Relaxed structures: TaRe

In TaRe, one Ta atom in 16 was replaced by Sc, Nb or Hf. All runs used one cell of 32 atoms, in which the atoms and the lattice relaxed.

Sc substituting for Ta in TaRe (Cmmm), 1 in 16, relaxed in LDA:
{"group": "Immm", "cell": {"a": 8.803, "b": 9.025, "c": 12.584}, "sites": [["Re", "8k", 0.25, 0.25, 0.25], ["Re", "8m", 0.2482, 0.5, 0.3741], ["Re", "8m", 0.249, 0, 0.3756], ["Re", "8n", 0.2499, 0.249, 0], ["Sc", "2a", 0, 0, 0], ["Ta", "2b", 0, 0.5, 0.5], ["Ta", "2c", 0, 0, 0.5], ["Ta", "2d", 0, 0.5, 0], ["Ta", "4i", 0, 0, 0.2493], ["Ta", "4j", 0, 0.5, 0.2502], ["Ta", "8l", 0, 0.2499, 0.3752], ["Ta", "8l", 0, 0.2518, 0.1255]]}

Nb substituting for Ta in TaRe (Cmmm), 1 in 16, relaxed in LDA:
{"group": "Immm", "cell": {"a": 8.8, "b": 9.024, "c": 12.581}, "sites": [["Nb", "2a", 0, 0, 0], ["Re", "8k", 0.25, 0.25, 0.25], ["Re", "8m", 0.2498, 0.5, 0.375], ["Re", "8m", 0.2499, 0.5, 0.125], ["Re", "8n", 0.2497, 0.2499, 0.5], ["Ta", "2b", 0, 0.5, 0.5], ["Ta", "2c", 0, 0, 0.5], ["Ta", "2d", 0, 0.5, 0], ["Ta", "4i", 0, 0, 0.2503], ["Ta", "4j", 0, 0.5, 0.2499], ["Ta", "8l", 0, 0.2492, 0.1248], ["Ta", "8l", 0, 0.2499, 0.3749]]}

Hf substituting for Ta in TaRe (Cmmm), 1 in 16, relaxed in LDA:
{"group": "Immm", "cell": {"a": 8.801, "b": 9.047, "c": 12.593}, "sites": [["Hf", "2a", 0, 0, 0], ["Re", "8k", 0.25, 0.25, 0.25], ["Re", "8m", 0.2483, 0.5, 0.3738], ["Re", "8m", 0.2492, 0, 0.3756], ["Re", "8n", 0.2497, 0.25, 0.5], ["Ta", "2b", 0, 0.5, 0.5], ["Ta", "2c", 0, 0, 0.5], ["Ta", "2d", 0, 0.5, 0], ["Ta", "4i", 0, 0, 0.2501], ["Ta", "4j", 0, 0.5, 0.2501], ["Ta", "8l", 0, 0.2501, 0.3752], ["Ta", "8l", 0, 0.2523, 0.1258]]}
